Relaxed structures: TiTa2

In TiTa2, one Ta atom in 18 was replaced by Sn or Hf. All runs used one cell of 27 atoms, in which the atoms and the lattice relaxed.

TiTa2 (I4/mmm), relaxed in r2SCAN:
{"group": "I4/mmm", "cell": {"a": 3.323, "c": 9.634}, "sites": [["Ta", "4e", 0, 0, 0.3296], ["Ti", "2a", 0, 0, 0]]}

Sn substituting for Ta in TiTa2 (I4/mmm), 1 in 18, relaxed in r2SCAN:
{"group": "I4mm", "cell": {"a": 9.953, "c": 9.707}, "sites": [["Sn", "2a", 0, 0, 0.3302], ["Ta", "2a", 0, 0, 0.9969], ["Ta", "8c", 0.1646, 0.1646, 0.8368], ["Ta", "8c", 0.172, 0.172, 0.5018], ["Ta", "8d", 0, 0.3314, 0.3372], ["Ta", "8d", 0, 0.3378, 0.9946], ["Ti", "2a", 0, 0, 0.668], ["Ti", "8c", 0.1701, 0.1701, 0.162], ["Ti", "8d", 0, 0.3353, 0.6688]]}

Sn substituting for Ta in TiTa2 (I4/mmm), 1 in 18, relaxed in PBEsol:
{"group": "I4mm", "cell": {"a": 9.829, "c": 9.685}, "sites": [["Sn", "2a", 0, 0, 0.3288], ["Ta", "2a", 0, 0, 0.9987], ["Ta", "8c", 0.1648, 0.1648, 0.8359], ["Ta", "8c", 0.1711, 0.1711, 0.502], ["Ta", "8d", 0, 0.3318, 0.3364], ["Ta", "8d", 0, 0.3369, 0.9958], ["Ti", "2a", 0, 0, 0.6667], ["Ti", "8c", 0.1704, 0.1704, 0.1624], ["Ti", "8d", 0, 0.3357, 0.669]]}

Hf substituting for Ta in TiTa2 (I4/mmm), 1 in 18, relaxed in r2SCAN:
{"group": "I4mm", "cell": {"a": 9.998, "c": 9.66}, "sites": [["Hf", "2a", 0, 0, 0.324], ["Ta", "2a", 0, 0, 0.0045], ["Ta", "8c", 0.1616, 0.1616, 0.8405], ["Ta", "8c", 0.1715, 0.1715, 0.4934], ["Ta", "8d", 0, 0.3306, 0.3358], ["Ta", "8d", 0, 0.3394, 0.9987], ["Ti", "2a", 0, 0, 0.6684], ["Ti", "8c", 0.1756, 0.1756, 0.1662], ["Ti", "8d", 0, 0.3294, 0.6661]]}

Hf substituting for Ta in TiTa2 (I4/mmm), 1 in 18, relaxed in PBEsol:
{"group": "I4mm", "cell": {"a": 9.862, "c": 9.647}, "sites": [["Hf", "2a", 0, 0, 0.3246], ["Ta", "2a", 0, 0, 0.0027], ["Ta", "8c", 0.1639, 0.1639, 0.8382], ["Ta", "8c", 0.1695, 0.1695, 0.4977], ["Ta", "8d", 0, 0.3313, 0.336], ["Ta", "8d", 0, 0.3369, 0.9976], ["Ti", "2a", 0, 0, 0.6687], ["Ti", "8c", 0.1742, 0.1742, 0.1639], ["Ti", "8d", 0, 0.3323, 0.6676]]}
